Relaxed structures from a DFT study of Ru on In's site in InP (F-43m)

They can include metastable forms and reference structures, such as a clean host or a free molecule. Learned potentials proposed many of the starting structures, and made any amorphous part.

A periodic cell (In26P27Ru, net moment 1 μB), relaxed in HSE06:
54
Lattice="-8.8286 0 8.8286 0 8.8286 8.8286 -8.8286 8.8286 0" pbc="T T T"
In -2.907 0.023 2.909
In -5.884 2.947 2.939
In -8.817 5.943 2.911
In -2.93 5.864 2.936
In -8.811 11.726 2.917
In -5.872 8.823 2.956
P -4.409 4.404 4.412
P -7.344 7.353 4.434
P -10.288 10.296 4.423
In -5.918 0.027 5.916
In -2.938 2.95 5.886
In -5.888 5.862 5.894
In -8.821 8.827 5.895
P -4.426 7.359 7.348
P -7.364 4.381 7.362
P -10.292 7.343 7.36
P -13.228 10.296 7.367
P -7.354 10.308 7.357
P -10.296 13.249 7.358
Ru -8.824 0.05 8.826
In -14.747 5.944 8.841
In -8.829 5.866 8.829
In -2.901 5.95 8.815
In -11.756 8.826 8.833
In -5.893 8.829 8.824
In -14.743 11.722 8.838
In -8.825 11.784 8.829
P -10.131 16.353 10.148
P -16.269 10.099 10.218
P -10.293 4.376 10.293
P -7.358 7.344 10.293
P -13.222 7.355 10.311
P -10.298 10.31 10.299
P -4.416 10.298 10.29
P -7.354 13.249 10.304
P -13.234 13.252 10.276
In -8.831 8.828 11.756
In -11.769 11.791 11.767
In -14.709 14.713 11.768
P -10.306 7.36 13.227
P -13.242 10.321 13.239
P -7.367 10.298 13.232
P -10.285 13.256 13.231
P -13.242 16.2 13.242
P -16.197 13.256 13.25
In -8.838 5.948 14.749
In -11.78 8.833 14.702
In -8.849 11.73 14.733
In -14.713 11.79 14.714
In -11.771 14.715 14.71
P -13.251 13.259 16.197
P -10.216 10.121 16.261
P -16.334 16.351 16.346
In -11.747 11.729 17.631

A periodic cell (In26P27Ru, charge -3, net moment 2 μB), relaxed in HSE06:
54
Lattice="-8.8286 0 8.8286 0 8.8286 8.8286 -8.8286 8.8286 0" pbc="T T T"
P -4.412 4.409 4.415
P -7.352 7.342 4.401
P -10.304 10.292 4.407
In -5.903 5.879 5.905
In -8.821 8.823 5.87
In -11.76 11.773 5.901
P -7.357 4.355 7.358
P -10.297 7.339 7.361
P -4.395 7.343 7.356
P -13.255 10.291 7.354
P -7.354 10.308 7.357
P -10.3 13.277 7.356
Ru -8.838 0.131 8.822
In -8.828 5.837 8.828
In -11.789 8.823 8.836
In -5.867 8.825 8.822
In -8.827 11.811 8.831
In -14.765 11.688 8.909
In -11.689 14.806 8.909
P -10.103 16.39 10.114
P -16.286 10.117 10.205
P -10.296 4.354 10.302
P -13.257 7.343 10.306
P -7.358 7.34 10.297
P -10.301 10.307 10.303
P -4.398 10.291 10.306
P -13.242 13.25 10.275
P -7.353 13.28 10.305
In -14.742 8.888 11.745
In -17.576 11.687 11.728
In -8.91 14.806 11.695
In -11.699 17.585 11.703
In -11.75 5.879 11.753
In -8.834 8.825 11.788
In -11.791 11.798 11.79
In -5.897 11.773 11.756
In -14.703 14.691 11.784
P -13.241 10.295 13.244
P -16.206 13.249 13.248
P -10.282 13.252 13.238
P -13.244 16.195 13.242
P -10.299 7.343 13.26
P -7.35 10.291 13.254
In -11.742 8.889 14.74
In -8.909 11.697 14.749
In -14.693 11.797 14.697
In -11.785 14.691 14.702
In -17.574 14.807 14.796
In -14.786 17.585 14.785
P -13.245 13.251 16.21
P -10.208 10.143 16.27
P -16.374 16.391 16.383
In -11.727 11.696 17.576
In -14.792 14.806 17.577

A periodic cell (In26P27Ru, charge -1), relaxed in DD-RSH-CAM:
54
Lattice="-8.8286 0 8.8286 0 8.8286 8.8286 -8.8286 8.8286 0" pbc="T T T"
In -2.916 5.83 2.921
In -8.844 5.986 2.88
In -5.835 8.819 2.999
P -4.412 4.391 4.416
P -7.335 7.332 4.442
P -10.291 10.289 4.423
In -5.905 5.83 5.916
In -8.816 8.819 5.893
In -11.763 11.769 5.897
P -4.429 7.341 7.341
P -7.374 4.33 7.372
P -10.293 7.336 7.365
P -13.24 10.287 7.367
P -7.356 10.313 7.359
P -10.299 13.266 7.354
Ru -8.831 0.205 8.829
In -8.829 5.841 8.828
In -14.783 5.987 8.816
In -2.867 5.991 8.842
In -11.768 8.818 8.84
In -5.889 8.821 8.819
In -8.826 11.804 8.831
In -14.752 11.682 8.888
P -10.064 16.412 10.082
P -10.282 4.329 10.286
P -13.22 7.335 10.323
P -7.363 7.338 10.293
P -16.214 10.034 10.281
P -10.3 10.313 10.299
P -4.412 10.288 10.29
P -13.234 13.269 10.264
P -7.351 13.266 10.309
In -17.597 11.685 11.743
In -11.695 17.648 11.7
In -8.839 8.822 11.764
In -11.771 11.813 11.765
In -5.891 11.766 11.761
In -14.704 14.713 11.78
P -10.315 7.339 13.224
P -13.243 10.349 13.242
P -7.365 10.29 13.239
P -10.277 13.275 13.227
P -13.244 16.228 13.242
P -16.215 13.27 13.254
In -11.818 8.829 14.662
In -8.894 11.698 14.731
In -14.717 11.813 14.717
In -11.785 14.716 14.703
In -8.811 5.991 14.785
In -14.79 17.648 14.786
P -10.277 10.071 16.197
P -13.256 13.274 16.215
P -16.408 16.414 16.42
In -11.744 11.694 17.591

A periodic cell (In26P27Ru, charge -2, net moment 1 μB), relaxed in DD-RSH-CAM:
54
Lattice="-8.8286 0 8.8286 0 8.8286 8.8286 -8.8286 8.8286 0" pbc="T T T"
P -4.408 4.392 4.413
P -7.339 7.331 4.405
P -10.279 10.29 4.395
In -5.892 5.862 5.903
In -8.811 8.816 5.869
In -11.77 11.741 5.885
P -4.389 7.337 7.345
P -7.343 10.3 7.349
P -10.304 13.232 7.342
P -7.359 4.36 7.361
P -10.295 7.347 7.357
P -13.264 10.288 7.369
Ru -8.834 0.124 8.817
In -8.824 5.855 8.825
In -11.788 8.816 8.838
In -5.86 8.819 8.813
In -8.822 11.784 8.827
In -14.763 11.71 8.907
In -11.681 14.78 8.862
P -10.041 16.338 10.07
P -16.271 10.109 10.223
P -10.285 4.361 10.292
P -13.253 7.334 10.311
P -7.351 7.349 10.294
P -10.304 10.299 10.302
P -4.38 10.287 10.283
P -7.339 13.232 10.311
P -13.231 13.266 10.277
In -17.572 11.716 11.729
In -8.859 14.77 11.701
In -11.654 17.613 11.665
In -11.752 5.863 11.752
In -8.836 8.819 11.781
In -14.725 8.867 11.762
In -5.876 11.74 11.767
In -11.784 11.795 11.779
In -14.687 14.721 11.785
P -10.302 7.334 13.249
P -13.237 10.302 13.24
P -16.188 13.266 13.247
P -10.291 13.268 13.231
P -13.238 16.254 13.239
P -7.365 10.289 13.259
In -11.751 8.869 14.716
In -8.905 11.725 14.741
In -14.692 11.795 14.699
In -11.79 14.721 14.692
In -17.614 14.775 14.784
In -14.821 17.612 14.816
P -10.217 10.139 16.244
P -13.245 13.267 16.198
P -16.422 16.338 16.423
In -11.721 11.72 17.572
In -14.788 14.776 17.618

A periodic cell (In26P27Ru, net moment 1 μB), relaxed in DD-RSH-CAM:
54
Lattice="-8.8286 0 8.8286 0 8.8286 8.8286 -8.8286 8.8286 0" pbc="T T T"
In -2.906 0.024 2.908
In -5.884 2.947 2.939
In -8.818 5.945 2.91
In -2.929 5.863 2.934
In -8.807 11.723 2.915
In -5.872 8.824 2.957
P -4.41 4.405 4.412
P -7.343 7.353 4.434
P -10.287 10.297 4.423
In -5.918 0.028 5.917
In -2.938 2.951 5.886
In -5.889 5.861 5.895
In -8.821 8.826 5.895
P -4.426 7.359 7.347
P -7.365 4.378 7.362
P -10.292 7.343 7.36
P -13.228 10.297 7.368
P -7.354 10.308 7.357
P -10.296 13.25 7.358
Ru -8.823 0.046 8.828
In -14.748 5.946 8.84
In -8.829 5.865 8.829
In -2.899 5.952 8.816
In -11.757 8.825 8.833
In -5.893 8.829 8.824
In -14.745 11.719 8.842
In -8.825 11.784 8.829
P -10.131 16.355 10.149
P -16.269 10.093 10.218
P -10.293 4.373 10.292
P -7.358 7.344 10.293
P -13.221 7.355 10.313
P -10.298 10.31 10.299
P -4.415 10.299 10.288
P -13.233 13.254 10.274
P -7.354 13.25 10.303
In -8.832 8.827 11.757
In -11.769 11.792 11.766
In -14.709 14.712 11.768
P -10.308 7.361 13.228
P -13.242 10.324 13.239
P -7.368 10.3 13.233
P -10.283 13.258 13.229
P -13.242 16.201 13.242
P -16.2 13.257 13.251
In -11.781 8.836 14.701
In -8.855 11.727 14.735
In -14.714 11.791 14.715
In -11.771 14.714 14.709
In -8.837 5.951 14.75
P -13.252 13.261 16.2
P -10.215 10.114 16.262
P -16.333 16.355 16.346
In -11.745 11.726 17.626

A periodic cell (In26P27Ru, charge -3, net moment 2 μB), relaxed in DD-RSH-CAM:
54
Lattice="-8.8286 0 8.8286 0 8.8286 8.8286 -8.8286 8.8286 0" pbc="T T T"
P -4.412 4.409 4.415
P -7.353 7.342 4.397
P -10.306 10.292 4.405
In -5.902 5.88 5.904
In -8.821 8.823 5.869
In -11.759 11.774 5.901
P -7.356 4.354 7.357
P -10.296 7.34 7.362
P -4.393 7.343 7.356
P -13.257 10.291 7.352
P -7.354 10.308 7.357
P -10.3 13.281 7.355
Ru -8.839 0.133 8.821
In -8.828 5.835 8.828
In -11.79 8.823 8.836
In -5.865 8.825 8.822
In -8.827 11.813 8.831
In -14.764 11.688 8.909
In -11.689 14.805 8.913
P -10.104 16.388 10.113
P -16.289 10.122 10.201
P -10.296 4.353 10.303
P -13.26 7.342 10.306
P -7.359 7.341 10.296
P -10.301 10.308 10.303
P -4.396 10.291 10.308
P -13.242 13.249 10.274
P -7.353 13.284 10.305
In -14.745 8.891 11.742
In -17.575 11.687 11.729
In -8.914 14.805 11.695
In -11.697 17.58 11.702
In -11.751 5.88 11.754
In -8.834 8.825 11.789
In -11.791 11.797 11.791
In -5.898 11.774 11.756
In -14.704 14.691 11.783
P -13.241 10.291 13.244
P -16.207 13.248 13.247
P -10.28 13.251 13.239
P -13.244 16.195 13.242
P -10.299 7.342 13.263
P -7.347 10.291 13.256
In -11.739 8.89 14.743
In -8.909 11.697 14.749
In -14.692 11.796 14.697
In -11.785 14.691 14.702
In -17.57 14.806 14.796
In -14.787 17.58 14.787
P -13.244 13.251 16.211
P -10.205 10.147 16.273
P -16.375 16.39 16.383
In -11.728 11.696 17.577
In -14.793 14.805 17.574

A periodic cell (In26P27Ru, charge -1, net moment 2 μB), relaxed in DD-RSH-CAM:
54
Lattice="-8.8286 0 8.8286 0 8.8286 8.8286 -8.8286 8.8286 0" pbc="T T T"
Ru -8.821 8.821 0.005
P -4.415 4.411 4.414
P -7.352 7.354 4.399
P -10.286 10.303 4.396
In -2.955 2.923 5.878
In -5.885 5.899 5.887
In -8.824 8.829 5.872
In -8.821 14.734 5.922
P -10.308 13.218 7.347
P -7.356 4.414 7.356
P -10.303 7.361 7.355
P -4.393 7.356 7.353
P -13.268 10.299 7.37
P -7.348 10.296 7.352
In -8.829 5.888 8.829
In -11.789 8.828 8.832
In -5.868 8.829 8.825
In -8.829 11.767 8.829
In -11.724 14.739 8.837
In -5.932 14.738 8.816
In -14.762 11.753 8.87
P -10.12 16.264 10.13
P -16.307 10.187 10.191
P -10.301 4.414 10.303
P -13.265 7.357 10.305
P -7.352 7.361 10.304
P -10.307 10.295 10.307
P -4.388 10.301 10.288
P -7.349 13.219 10.309
P -13.239 13.255 10.295
In -14.759 8.88 11.733
In -17.616 11.758 11.731
In -8.839 14.734 11.733
In -11.686 17.642 11.692
In -11.775 5.9 11.768
In -8.833 8.828 11.786
In -11.783 11.78 11.783
In -5.876 11.752 11.778
In -14.698 14.729 11.785
P -13.24 10.288 13.245
P -16.184 13.255 13.246
P -10.298 13.253 13.243
P -13.24 16.243 13.244
P -10.306 7.354 13.258
P -7.369 10.302 13.263
In -14.7 11.78 14.704
In -11.787 14.726 14.702
In -11.724 8.88 14.757
In -8.872 11.753 14.759
In -14.799 17.639 14.793
P -13.242 13.253 16.193
P -10.172 10.18 16.304
P -16.365 16.26 16.354
In -11.72 11.749 17.614

A periodic cell (In26P27Ru, charge -2, net moment 3 μB), relaxed in DD-RSH-CAM:
54
Lattice="-8.8286 0 8.8286 0 8.8286 8.8286 -8.8286 8.8286 0" pbc="T T T"
P -4.409 4.42 4.411
P -7.354 7.355 4.394
P -10.302 10.299 4.401
In -5.888 5.9 5.886
In -8.825 8.829 5.867
In -11.761 11.778 5.887
P -13.246 10.299 7.347
P -7.347 4.397 7.351
P -10.296 7.349 7.352
P -4.394 7.353 7.356
P -7.35 10.299 7.352
P -10.294 13.26 7.355
In -8.824 5.867 8.825
In -11.78 8.829 8.824
In -5.867 8.829 8.826
In -8.824 11.79 8.824
Ru -8.821 17.629 8.827
In -14.759 11.717 8.872
In -11.725 14.759 8.88
P -16.293 10.184 10.184
P -10.199 16.283 10.202
P -10.298 4.397 10.302
P -7.35 7.349 10.3
P -13.253 7.355 10.294
P -10.296 10.3 10.299
P -4.4 10.298 10.305
P -13.244 13.232 10.281
P -7.353 13.261 10.295
In -14.758 8.886 11.718
In -17.605 11.718 11.718
In -8.88 14.758 11.726
In -11.727 17.609 11.727
In -11.761 5.9 11.761
In -8.823 8.829 11.783
In -11.78 11.781 11.783
In -5.888 11.779 11.761
In -14.702 14.697 11.776
P -13.236 10.28 13.242
P -7.344 10.298 13.25
P -16.196 13.232 13.233
P -10.278 13.23 13.248
P -13.237 16.189 13.24
P -10.292 7.353 13.256
In -14.696 11.781 14.697
In -11.774 14.695 14.703
In -11.716 8.884 14.762
In -8.871 11.716 14.762
In -17.597 14.758 14.754
In -14.749 17.61 14.751
P -13.229 13.23 16.2
P -10.178 10.181 16.299
P -16.275 16.283 16.278
In -11.715 11.716 17.606
In -14.751 14.758 17.598

A periodic cell (In26P27Ru, charge -1, net moment 2 μB), relaxed in HSE06:
54
Lattice="-8.8286 0 8.8286 0 8.8286 8.8286 -8.8286 8.8286 0" pbc="T T T"
Ru -8.821 8.821 0.005
P -4.415 4.411 4.414
P -7.352 7.354 4.399
P -10.286 10.303 4.396
In -2.955 2.923 5.878
In -5.885 5.899 5.887
In -8.824 8.829 5.872
In -8.821 14.734 5.922
P -10.308 13.218 7.347
P -7.356 4.414 7.356
P -10.303 7.361 7.355
P -4.393 7.356 7.353
P -13.268 10.299 7.37
P -7.348 10.296 7.352
In -8.829 5.888 8.829
In -11.789 8.828 8.832
In -5.868 8.829 8.825
In -8.829 11.767 8.829
In -11.724 14.739 8.837
In -5.932 14.738 8.816
In -14.762 11.753 8.87
P -10.12 16.264 10.13
P -16.307 10.187 10.191
P -10.301 4.414 10.303
P -13.265 7.357 10.305
P -7.352 7.361 10.304
P -10.307 10.295 10.307
P -4.388 10.301 10.288
P -7.349 13.219 10.309
P -13.239 13.255 10.295
In -14.759 8.88 11.733
In -17.616 11.758 11.731
In -8.839 14.734 11.733
In -11.686 17.642 11.692
In -11.775 5.9 11.768
In -8.833 8.828 11.786
In -11.783 11.78 11.783
In -5.876 11.752 11.778
In -14.698 14.729 11.785
P -13.24 10.288 13.245
P -16.184 13.255 13.246
P -10.298 13.253 13.243
P -13.24 16.243 13.244
P -10.306 7.354 13.258
P -7.369 10.302 13.263
In -14.7 11.78 14.704
In -11.787 14.726 14.702
In -11.724 8.88 14.757
In -8.872 11.753 14.759
In -14.799 17.639 14.793
P -13.242 13.253 16.193
P -10.172 10.18 16.304
P -16.365 16.26 16.354
In -11.72 11.749 17.614

A periodic cell (In26P27Ru, charge -2, net moment 3 μB), relaxed in HSE06:
54
Lattice="-8.8286 0 8.8286 0 8.8286 8.8286 -8.8286 8.8286 0" pbc="T T T"
P -4.41 4.418 4.41
P -7.353 7.354 4.393
P -10.299 10.301 4.397
In -5.888 5.9 5.888
In -8.825 8.83 5.864
In -11.763 11.775 5.886
P -7.347 4.393 7.35
P -13.251 10.3 7.35
P -10.294 7.349 7.354
P -4.392 7.354 7.355
P -7.351 10.298 7.353
P -10.295 13.258 7.353
In -8.824 5.863 8.825
In -11.783 8.83 8.824
In -5.865 8.83 8.826
In -8.824 11.79 8.825
Ru -8.821 17.629 8.827
In -14.761 11.718 8.876
In -11.721 14.761 8.878
P -16.3 10.178 10.178
P -10.193 16.291 10.196
P -10.299 4.393 10.302
P -7.352 7.35 10.297
P -13.254 7.355 10.296
P -10.296 10.297 10.299
P -4.394 10.3 10.302
P -13.241 13.234 10.282
P -7.351 13.259 10.297
In -14.761 8.886 11.716
In -17.601 11.718 11.716
In -8.878 14.761 11.722
In -11.726 17.609 11.727
In -11.76 5.899 11.761
In -8.823 8.83 11.786
In -11.78 11.78 11.783
In -5.887 11.774 11.761
In -14.704 14.696 11.774
P -13.236 10.279 13.241
P -16.195 13.233 13.237
P -10.278 13.233 13.245
P -13.237 16.183 13.24
P -10.294 7.354 13.258
P -7.347 10.3 13.255
In -14.694 11.78 14.697
In -11.773 14.695 14.704
In -11.714 8.886 14.764
In -8.876 11.716 14.764
In -17.599 14.761 14.757
In -14.75 17.609 14.752
P -13.233 13.233 16.199
P -10.173 10.175 16.305
P -16.282 16.291 16.284
In -11.714 11.716 17.601
In -14.755 14.762 17.599

A periodic cell (In26P27Ru, charge +1), relaxed in DD-RSH-CAM:
54
Lattice="-8.8286 0 8.8286 0 8.8286 8.8286 -8.8286 8.8286 0" pbc="T T T"
In -2.91 2.93 0.028
In -2.925 0.046 2.922
In -0.028 2.932 2.911
In -5.886 2.967 2.94
In -8.809 5.918 2.929
In -2.951 5.901 2.95
P -4.412 4.419 4.413
P -7.356 7.376 4.414
P -10.292 10.305 4.423
In -5.902 0.046 5.9
In -8.798 2.929 5.915
In -2.94 2.965 5.883
In -11.766 5.898 5.886
In -5.877 5.902 5.872
In -8.825 8.838 5.895
P -7.354 4.439 7.354
P -10.298 7.363 7.354
P -4.418 7.375 7.354
P -13.228 10.306 7.36
P -7.354 10.31 7.355
P -10.29 13.253 7.363
In -5.913 2.933 8.794
In -14.722 5.917 8.846
In -8.827 5.908 8.826
In -2.93 5.92 8.803
In -11.757 8.838 8.827
In -5.897 8.838 8.825
In -8.827 11.774 8.827
Ru -8.822 17.618 8.83
P -16.349 10.156 10.13
P -10.166 16.335 10.162
P -10.299 4.439 10.299
P -13.236 7.375 10.298
P -7.354 7.363 10.299
P -10.299 10.31 10.299
P -4.425 10.307 10.294
P -13.247 13.243 10.29
P -7.363 13.254 10.29
In -14.735 8.837 11.745
In -5.887 5.899 11.766
In -8.828 8.838 11.757
In -11.765 11.784 11.767
P -10.298 7.375 13.237
P -13.239 10.318 13.242
P -7.359 10.306 13.23
P -16.19 13.243 13.234
P -10.29 13.242 13.25
P -13.24 16.204 13.241
In -8.848 5.918 14.722
In -11.744 8.835 14.738
In -14.715 11.783 14.715
P -13.231 13.241 16.19
P -16.317 16.334 16.318
P -10.128 10.15 16.356

A periodic cell (In26P27Ru, atomic moments summing to 0.7 μB), relaxed in r2SCAN+rVV10:
54
Lattice="-8.8286 0 8.8286 0 8.8286 8.8286 -8.8286 8.8286 0" pbc="T T T"
In -2.908 0.014 2.915
In -5.88 2.956 2.95
In -8.824 5.943 2.919
In -8.815 11.723 2.919
In -5.88 8.831 2.952
P -4.412 4.426 4.42
P -7.348 7.359 4.433
P -10.297 10.299 4.427
In -5.917 0.014 5.923
In -2.945 2.961 5.888
In -11.767 5.878 5.891
In -5.894 5.879 5.905
In -8.826 8.834 5.898
P -7.365 4.383 7.371
P -10.294 7.348 7.364
P -4.42 7.365 7.359
P -13.234 10.298 7.365
P -7.357 10.308 7.366
P -10.3 13.255 7.359
Ru -8.826 0.047 8.836
In -14.743 5.944 8.837
In -8.827 5.878 8.834
In -2.904 5.949 8.83
In -11.759 8.834 8.834
In -5.893 8.834 8.834
In -14.745 11.721 8.844
In -2.913 11.725 8.813
In -8.825 11.793 8.834
P -16.28 10.099 10.214
P -10.131 16.349 10.154
P -10.288 4.382 10.295
P -7.356 7.348 10.304
P -13.226 7.36 10.311
P -10.29 10.307 10.302
P -4.413 10.298 10.301
P -13.233 13.246 10.285
P -7.349 13.254 10.312
In -11.756 5.878 11.766
In -8.825 8.834 11.769
In -11.766 11.782 11.774
In -14.712 14.706 11.774
P -10.301 7.362 13.24
P -13.24 10.316 13.245
P -7.357 10.3 13.245
P -10.283 13.249 13.239
P -13.24 16.193 13.249
P -16.199 13.247 13.255
In -11.77 8.839 14.716
In -8.846 11.728 14.744
In -14.712 11.781 14.72
In -8.827 5.947 14.754
P -13.248 13.249 16.207
P -10.202 10.116 16.28
P -16.336 16.35 16.356
